Relaxed structures: CdZnSeTe

In CdZnSeTe, every Zn atom was replaced by Hg or Pb. Each began in the structure of CdZnSeTe, and the atoms and the lattice relaxed within its symmetry.

CdHgSeTe (R3m), relaxed in r2SCAN (VASP):
{"group": "R3m", "cell": {"a": 4.504, "c": 22.017}, "sites": [["Cd", "3a", 0, 0, 0.2444], ["Hg", "3a", 0, 0, 0.7548], ["Se", "3a", 0, 0, 0.8768], ["Te", "3a", 0, 0, 0.374]]}

CdPbSeTe (R3m), unstable to distortion according to a learned potential, relaxed in r2SCAN (VASP):
{"group": "R3m", "cell": {"a": 4.404, "c": 26.184}, "sites": [["Cd", "3a", 0, 0, 0.2473], ["Pb", "3a", 0, 0, 0.7573], ["Se", "3a", 0, 0, 0.8851], ["Te", "3a", 0, 0, 0.3603]]}

CdPbSeTe (R3m), unstable to distortion according to a learned potential, relaxed in PBEsol (GPAW):
{"group": "R3m", "cell": {"a": 4.349, "c": 25.783}, "sites": [["Cd", "3a", 0, 0, 0.7524], ["Pb", "3a", 0, 0, 0.2421], ["Se", "3a", 0, 0, 0.1155], ["Te", "3a", 0, 0, 0.64]]}
